Relaxed structures: Pd3Ni4

In Pd3Ni4, the spins of the Ni atoms were started parallel, alternating in sign from one plane of Ni to the next, or absent. Indices refer to the conventional cell of the ordered crystal (R3m). On the cubic axes of the simpler crystal in which Ni and Pd aren't told apart, (11-20) is of the type {110}. The atoms, the lattice and the sizes of the moments relaxed in each state.

Pd3Ni4 (started in R3m), spins alternating (11-20) planes, relaxed in PBEsol (VASP):
{"group": "Cm", "cell": {"a": 4.543, "b": 2.627, "c": 14.566, "beta": 96.03}, "sites": [["Ni", "2a", 0.0007, 0, 0.0022], ["Ni", "2a", 0.1403, 0, 0.4218], ["Ni", "2a", 0.2114, 0.5, 0.1317], ["Ni", "2a", 0.2908, 0, 0.873], ["Pd", "2a", 0.0757, 0.5, 0.728], ["Pd", "2a", 0.355, 0.5, 0.5661], ["Pd", "2a", 0.426, 0, 0.2771]]}

Pd3Ni4 (R3m), no spin, relaxed in PBEsol (VASP):
{"group": "R3m", "cell": {"a": 2.623, "c": 43.438}, "sites": [["Ni", "3a", 0, 0, 0.2895], ["Ni", "3a", 0, 0, 0.709], ["Ni", "3a", 0, 0, 0.8594], ["Ni", "3a", 0, 0, 0.9993], ["Pd", "3a", 0, 0, 0.1446], ["Pd", "3a", 0, 0, 0.424], ["Pd", "3a", 0, 0, 0.5743]]}
